Relaxed structures: Au2InGa2

The amount of Cd in Au2InGa2 was varied, by putting it in place of one Ga atom in cells of 30 and 10 atoms. In each cell the atoms and the lattice relaxed.

Au2InGa2 (P63/mmc), relaxed in r2SCAN (VASP):
{"group": "P6_3/mmc", "cell": {"a": 4.243, "c": 12.971}, "sites": [["Au", "4f", "1/3", "2/3", 0.1368], ["Ga", "4f", "1/3", "2/3", 0.565], ["In", "2b", 0, 0, 0.25]]}

Au2InGa2 (P63/mmc), relaxed in PBEsol (Quantum ESPRESSO):
{"group": "P6_3/mmc", "cell": {"a": 4.227, "c": 12.838}, "sites": [["Au", "4f", "1/3", "2/3", 0.1374], ["Ga", "4f", "1/3", "2/3", 0.5661], ["In", "2b", 0, 0, 0.25]]}

Cd substituting for Ga in Au2InGa2 (P63/mmc), 8.33% Cd, relaxed in r2SCAN (VASP):
{"group": "P31m", "cell": {"a": 7.344, "c": 13.084}, "sites": [["Au", "1a", 0, 0, 0.1335], ["Au", "1a", 0, 0, 0.3559], ["Au", "2b", "1/3", "2/3", 0.1381], ["Au", "2b", "1/3", "2/3", 0.3606], ["Au", "3c", 0, 0.6459, 0.6405], ["Au", "3c", 0, 0.6619, 0.8642], ["Cd", "1a", 0, 0, 0.5666], ["Ga", "1a", 0, 0, 0.9353], ["Ga", "2b", "1/3", "2/3", 0.5592], ["Ga", "2b", "1/3", "2/3", 0.9383], ["Ga", "3c", 0, 0.6643, 0.0636], ["Ga", "3c", 0, 0.6664, 0.4366], ["In", "3c", 0, 0.3218, 0.7526], ["In", "3c", 0, 0.3339, 0.248]]}

Cd substituting for Ga in Au2InGa2 (P63/mmc), 8.33% Cd, relaxed in PBEsol (Quantum ESPRESSO):
{"group": "P31m", "cell": {"a": 7.31, "c": 12.96}, "sites": [["Au", "1a", 0, 0, 0.1345], ["Au", "1a", 0, 0, 0.3553], ["Au", "2b", "1/3", "2/3", 0.1389], ["Au", "2b", "1/3", "2/3", 0.3602], ["Au", "3c", 0, 0.6467, 0.6412], ["Au", "3c", 0, 0.6618, 0.8633], ["Cd", "1a", 0, 0, 0.5668], ["Ga", "1a", 0, 0, 0.9342], ["Ga", "2b", "1/3", "2/3", 0.5602], ["Ga", "2b", "1/3", "2/3", 0.9374], ["Ga", "3c", 0, 0.6648, 0.0644], ["Ga", "3c", 0, 0.6673, 0.4359], ["In", "3c", 0, 0.3216, 0.752], ["In", "3c", 0, 0.3341, 0.2485]]}

Cd substituting for Ga in Au2InGa2 (P63/mmc), 25% Cd, relaxed in r2SCAN (VASP):
10
Lattice="4.2691 0 0 -2.1345 3.6971 0 0 0 13.2715" pbc="T T T"
Ga 2.135 1.232 0.844
Au 0 2.465 1.741
In 0 0 3.201
Au 0 2.465 4.642
Cd 2.135 1.232 5.861
Ga 0 2.465 7.536
Au 2.135 1.232 8.603
In 0 0 10.021
Au 2.135 1.232 11.497
Ga 0 2.465 12.41

Cd substituting for Ga in Au2InGa2 (P63/mmc), 25% Cd, relaxed in PBEsol (Quantum ESPRESSO):
10
Lattice="4.2402 0 0 -2.1201 3.6721 0 0 0 13.143" pbc="T T T"
Ga 2.12 1.224 0.846
Au 0 2.448 1.742
In 0 0 3.195
Au 0 2.448 4.599
Cd 2.12 1.224 5.799
Ga 0 2.448 7.445
Au 2.12 1.224 8.52
In 0 0 9.914
Au 2.12 1.224 11.373
Ga 0 2.448 12.282
